Relaxed structures: TiCu

A uniaxial stress strained TiCu along [100]. Positive strain is tensile. Indices refer to the conventional cell of the ordered crystal (Amm2). On the hexagonal axes of the simpler crystal in which Ti and Cu aren't told apart, [100] is of the type <0001>. The atoms and the rest of the lattice relaxed, so that the only stress is the imposed one.

TiCu (Amm2), relaxed in r2SCAN (VASP):
{"group": "Amm2", "cell": {"a": 4.423, "b": 2.748, "c": 14.134}, "sites": [["Cu", "2a", 0, 0, 0.2213], ["Cu", "2b", 0.5, 0, 0.1218], ["Cu", "2b", 0.5, 0, 0.7714], ["Ti", "2a", 0, 0, 0.5609], ["Ti", "2a", 0, 0, 0.8793], ["Ti", "2b", 0.5, 0, 0.4452]]}

TiCu (Amm2), relaxed in LDA (CP2K):
{"group": "Amm2", "cell": {"a": 4.342, "b": 2.647, "c": 14.089}, "sites": [["Cu", "2a", 0, 0, 0.2207], ["Cu", "2b", 0.5, 0, 0.122], ["Cu", "2b", 0.5, 0, 0.772], ["Ti", "2a", 0, 0, 0.56], ["Ti", "2a", 0, 0, 0.8793], ["Ti", "2b", 0.5, 0, 0.446]]}

TiCu (Amm2), -1% uniaxial strain along [100], relaxed in r2SCAN (VASP):
{"group": "Amm2", "cell": {"a": 4.379, "b": 2.76, "c": 14.167}, "sites": [["Cu", "2a", 0, 0, 0.2217], ["Cu", "2b", 0.5, 0, 0.1218], ["Cu", "2b", 0.5, 0, 0.7708], ["Ti", "2a", 0, 0, 0.5615], ["Ti", "2a", 0, 0, 0.8793], ["Ti", "2b", 0.5, 0, 0.4449]]}

TiCu (Amm2), -1% uniaxial strain along [100], relaxed in PBE (VASP):
{"group": "Amm2", "cell": {"a": 4.426, "b": 2.758, "c": 14.318}, "sites": [["Cu", "2a", 0, 0, 0.2214], ["Cu", "2b", 0.5, 0, 0.1208], ["Cu", "2b", 0.5, 0, 0.7722], ["Ti", "2a", 0, 0, 0.5598], ["Ti", "2a", 0, 0, 0.8805], ["Ti", "2b", 0.5, 0, 0.4452]]}

TiCu (Amm2), -1% uniaxial strain along [100], relaxed in LDA (CP2K):
{"group": "Amm2", "cell": {"a": 4.299, "b": 2.658, "c": 14.128}, "sites": [["Cu", "2a", 0, 0, 0.221], ["Cu", "2b", 0.5, 0, 0.122], ["Cu", "2b", 0.5, 0, 0.7714], ["Ti", "2a", 0, 0, 0.5606], ["Ti", "2a", 0, 0, 0.8792], ["Ti", "2b", 0.5, 0, 0.4458]]}

TiCu (Amm2), -2% uniaxial strain along [100], relaxed in r2SCAN (VASP):
{"group": "Amm2", "cell": {"a": 4.335, "b": 2.773, "c": 14.201}, "sites": [["Cu", "2a", 0, 0, 0.222], ["Cu", "2b", 0.5, 0, 0.1218], ["Cu", "2b", 0.5, 0, 0.7701], ["Ti", "2a", 0, 0, 0.5622], ["Ti", "2a", 0, 0, 0.8793], ["Ti", "2b", 0.5, 0, 0.4446]]}

TiCu (Amm2), -2% uniaxial strain along [100], relaxed in PBE (VASP):
{"group": "Amm2", "cell": {"a": 4.382, "b": 2.769, "c": 14.357}, "sites": [["Cu", "2a", 0, 0, 0.2218], ["Cu", "2b", 0.5, 0, 0.1208], ["Cu", "2b", 0.5, 0, 0.7715], ["Ti", "2a", 0, 0, 0.5605], ["Ti", "2a", 0, 0, 0.8804], ["Ti", "2b", 0.5, 0, 0.445]]}

TiCu (Amm2), -2% uniaxial strain along [100], relaxed in LDA (CP2K):
{"group": "Amm2", "cell": {"a": 4.255, "b": 2.671, "c": 14.163}, "sites": [["Cu", "2a", 0, 0, 0.2214], ["Cu", "2b", 0.5, 0, 0.122], ["Cu", "2b", 0.5, 0, 0.7707], ["Ti", "2a", 0, 0, 0.5611], ["Ti", "2a", 0, 0, 0.8791], ["Ti", "2b", 0.5, 0, 0.4456]]}

TiCu (Amm2), -3% uniaxial strain along [100], relaxed in r2SCAN (VASP):
{"group": "Amm2", "cell": {"a": 4.291, "b": 2.788, "c": 14.232}, "sites": [["Cu", "2a", 0, 0, 0.2225], ["Cu", "2b", 0.5, 0, 0.1217], ["Cu", "2b", 0.5, 0, 0.7694], ["Ti", "2a", 0, 0, 0.5629], ["Ti", "2a", 0, 0, 0.8792], ["Ti", "2b", 0.5, 0, 0.4442]]}

TiCu (Amm2), -3% uniaxial strain along [100], relaxed in PBE (VASP):
{"group": "Amm2", "cell": {"a": 4.337, "b": 2.781, "c": 14.396}, "sites": [["Cu", "2a", 0, 0, 0.2221], ["Cu", "2b", 0.5, 0, 0.1208], ["Cu", "2b", 0.5, 0, 0.7708], ["Ti", "2a", 0, 0, 0.5611], ["Ti", "2a", 0, 0, 0.8804], ["Ti", "2b", 0.5, 0, 0.4447]]}

TiCu (Amm2), -3% uniaxial strain along [100], relaxed in LDA (CP2K):
{"group": "Amm2", "cell": {"a": 4.212, "b": 2.685, "c": 14.198}, "sites": [["Cu", "2a", 0, 0, 0.2218], ["Cu", "2b", 0.5, 0, 0.1219], ["Cu", "2b", 0.5, 0, 0.7701], ["Ti", "2a", 0, 0, 0.5617], ["Ti", "2a", 0, 0, 0.879], ["Ti", "2b", 0.5, 0, 0.4454]]}

TiCu (Amm2), -3% uniaxial strain along [100], other dimensions held, relaxed in r2SCAN (VASP):
{"group": "Amm2", "cell": {"a": 4.291, "b": 2.748, "c": 14.135}, "sites": [["Cu", "2a", 0, 0, 0.2221], ["Cu", "2b", 0.5, 0, 0.1218], ["Cu", "2b", 0.5, 0, 0.7698], ["Ti", "2a", 0, 0, 0.5623], ["Ti", "2a", 0, 0, 0.8792], ["Ti", "2b", 0.5, 0, 0.4447]]}

TiCu (Amm2), -3% uniaxial strain along [100], other dimensions held, relaxed in PBE (VASP):
{"group": "Amm2", "cell": {"a": 4.337, "b": 2.747, "c": 14.282}, "sites": [["Cu", "2a", 0, 0, 0.7781], ["Cu", "2b", 0.5, 0, 0.2288], ["Cu", "2b", 0.5, 0, 0.8791], ["Ti", "2a", 0, 0, 0.1197], ["Ti", "2a", 0, 0, 0.4393], ["Ti", "2b", 0.5, 0, 0.555]]}

TiCu (Amm2), -3% uniaxial strain along [100], other dimensions held, relaxed in LDA (CP2K):
{"group": "Amm2", "cell": {"a": 4.212, "b": 2.647, "c": 14.094}, "sites": [["Cu", "2a", 0, 0, 0.2214], ["Cu", "2b", 0.5, 0, 0.122], ["Cu", "2b", 0.5, 0, 0.7707], ["Ti", "2a", 0, 0, 0.5611], ["Ti", "2a", 0, 0, 0.8791], ["Ti", "2b", 0.5, 0, 0.4458]]}
